Relaxed structures: NbW2Ge2Si4

Films of NbW2Ge2Si4 with (110) faces were cut to different thicknesses. Each has the bulk's composition, and bare surfaces. The in-plane lattice was held at the bulk's, and all atoms relaxed.

NbW2Ge2Si4 (I4mm), relaxed in PBEsol:
{"group": "I4mm", "cell": {"a": 3.25, "c": 24.195}, "sites": [["Ge", "2a", 0, 0, 0.5574], ["Ge", "2a", 0, 0, 0.8865], ["Nb", "2a", 0, 0, 0.9994], ["Si", "2a", 0, 0, 0.1154], ["Si", "2a", 0, 0, 0.2224], ["Si", "2a", 0, 0, 0.4439], ["Si", "2a", 0, 0, 0.7767], ["W", "2a", 0, 0, 0.3294], ["W", "2a", 0, 0, 0.6691]]}

The (110) surface of NbW2Ge2Si4 (I4mm), 4.6 Å film, relaxed in r2SCAN:
18
Lattice="12.3178 -0.0093 0 -0.8614 4.5347 0 0 0 15.2977" pbc="T T F"
Ge 2.234 2.774 6.056
Ge 9.909 4.231 6.176
Si 4.95 3.289 6.313
Si 6.614 1.256 6.503
Si 1.612 0.306 6.599
Si 9.083 1.725 6.572
W 7.4 3.755 6.567
Nb 11.847 2.25 6.816
W 4.064 0.772 6.902
W 3.634 3.039 8.396
Nb 11.416 4.518 8.482
W 7.831 1.488 8.73
Si 1.181 2.574 8.699
Si 8.652 3.993 8.726
Si 6.183 3.524 8.795
Si 5.38 1.022 8.985
Ge 10.339 1.964 9.122
Ge 2.665 0.506 9.242

The (110) surface of NbW2Ge2Si4 (I4mm), 4.6 Å film, relaxed in PBEsol:
18
Lattice="12.3136 0.0002 0 -0.8576 4.5149 0 0 0 15.2977" pbc="T T F"
Ge 2.223 2.761 6.08
Ge 9.939 4.227 6.204
Si 4.955 3.28 6.309
Si 6.61 1.256 6.521
Si 1.578 0.3 6.578
Si 9.097 1.728 6.574
W 7.409 3.746 6.566
Nb 11.848 2.251 6.806
W 4.052 0.77 6.909
W 3.623 3.027 8.389
Nb 11.419 4.508 8.492
W 7.838 1.489 8.732
Si 1.149 2.557 8.719
Si 8.668 3.985 8.723
Si 6.181 3.513 8.777
Si 5.384 1.023 8.989
Ge 10.368 1.969 9.093
Ge 2.651 0.504 9.218

The (110) surface of NbW2Ge2Si4 (I4mm), 6.9 Å film, relaxed in r2SCAN:
27
Lattice="12.3178 -0.0093 0 -0.8614 4.5347 0 0 0 17.5954" pbc="T T F"
Ge 2.373 2.8 6.338
Ge 10.081 4.264 6.33
Si 1.348 0.256 6.509
Si 6.633 1.26 6.454
Si 9.052 1.719 6.48
Nb -0.392 2.275 6.479
Si 4.87 3.274 6.522
W 4.067 0.773 6.674
W 7.425 3.76 6.687
Ge 2.682 0.51 8.798
Si 5.317 1.01 8.798
W 7.853 1.492 8.798
Ge 10.545 2.003 8.798
Si 0.869 2.514 8.798
W 3.585 3.03 8.798
Si 6.159 3.519 8.798
Si 8.719 4.005 8.798
Nb 11.43 4.52 8.798
W 4.067 0.773 10.921
W 7.425 3.76 10.909
Si 1.348 0.256 11.086
Si 6.633 1.26 11.141
Si 9.052 1.719 11.116
Nb -0.392 2.275 11.116
Si 4.87 3.274 11.073
Ge 2.373 2.8 11.257
Ge 10.081 4.264 11.265

The (110) surface of NbW2Ge2Si4 (I4mm), 6.9 Å film, relaxed in PBEsol:
27
Lattice="12.3136 0.0002 0 -0.8576 4.5149 0 0 0 17.5954" pbc="T T F"
Ge 10.082 4.254 6.346
Ge 2.345 2.784 6.357
Si 1.355 0.257 6.517
Si 6.632 1.26 6.459
Si 9.074 1.724 6.496
Nb -0.396 2.264 6.498
Si 4.87 3.264 6.526
W 4.06 0.771 6.681
W 7.431 3.751 6.693
Ge 2.673 0.508 8.798
Si 5.317 1.01 8.798
W 7.852 1.492 8.798
Ge 10.547 2.003 8.798
Si 0.869 2.504 8.798
W 3.584 3.02 8.798
Si 6.157 3.509 8.798
Si 8.734 3.998 8.798
Nb 11.431 4.51 8.798
W 4.06 0.771 10.915
W 7.431 3.751 10.903
Si 1.355 0.257 11.079
Si 6.632 1.26 11.136
Si 9.074 1.724 11.099
Nb -0.396 2.264 11.097
Si 4.87 3.264 11.069
Ge 2.345 2.784 11.238
Ge 10.082 4.254 11.25

The (110) surface of NbW2Ge2Si4 (I4mm), 9.2 Å film, relaxed in r2SCAN:
36
Lattice="12.3178 -0.0093 0 -0.8614 4.5347 0 0 0 19.8931" pbc="T T F"
Ge 10.062 4.26 6.287
Si 1.358 0.258 6.449
Nb -0.39 2.275 6.397
Ge 2.384 2.802 6.355
Si 6.623 1.258 6.504
Si 9.028 1.715 6.479
Si 4.872 3.275 6.524
W 4.078 0.775 6.657
W 7.418 3.758 6.685
Ge 10.55 2.004 8.715
Si 0.88 2.516 8.71
Nb 0 0 8.755
Ge 2.675 0.508 8.791
Si 5.311 1.009 8.809
W 7.867 1.494 8.836
W 3.61 3.035 8.814
Si 6.16 3.519 8.812
Si 8.735 4.009 8.791
W 4.04 0.768 11.079
Si 6.59 1.252 11.081
Si 9.166 1.741 11.102
Nb -0.431 2.267 11.138
Ge 2.244 2.776 11.102
Si 4.881 3.276 11.084
W 7.437 3.762 11.058
Si 1.311 0.249 11.183
Ge 10.119 4.271 11.178
W 7.848 1.491 13.208
W 3.647 3.042 13.236
Si 5.302 1.007 13.369
Si 0.927 2.525 13.444
Si 6.193 3.526 13.389
Si 8.597 3.982 13.414
Nb 0.04 0.008 13.496
Ge 2.814 0.535 13.539
Ge 10.492 1.993 13.606

The (110) surface of NbW2Ge2Si4 (I4mm), 9.2 Å film, relaxed in PBEsol:
36
Lattice="12.3136 0.0002 0 -0.8576 4.5149 0 0 0 19.8931" pbc="T T F"
Ge 10.068 4.251 6.314
Nb -0.396 2.264 6.426
Ge 2.363 2.788 6.371
Si 1.362 0.259 6.465
Si 6.624 1.258 6.506
Si 9.044 1.718 6.495
Si 4.871 3.264 6.527
W 4.072 0.774 6.667
W 7.421 3.749 6.693
Ge 10.549 2.004 8.728
Si 0.881 2.506 8.721
Nb 0 0 8.762
Ge 2.668 0.507 8.8
Si 5.31 1.009 8.813
W 7.868 1.495 8.843
W 3.608 3.024 8.819
Si 6.16 3.509 8.814
Si 8.746 4 8.796
W 4.037 0.767 11.074
Si 6.589 1.252 11.079
Si 9.175 1.743 11.097
Nb -0.429 2.257 11.131
Ge 2.239 2.764 11.093
Si 4.881 3.266 11.081
W 7.439 3.752 11.05
Si 1.309 0.249 11.172
Ge 10.12 4.261 11.165
W 7.85 1.491 13.2
W 3.644 3.031 13.226
Si 5.3 1.007 13.366
Si 0.933 2.516 13.428
Si 6.195 3.516 13.387
Si 8.615 3.975 13.398
Nb 0.032 0.006 13.467
Ge 2.792 0.53 13.522
Ge 10.497 1.994 13.579
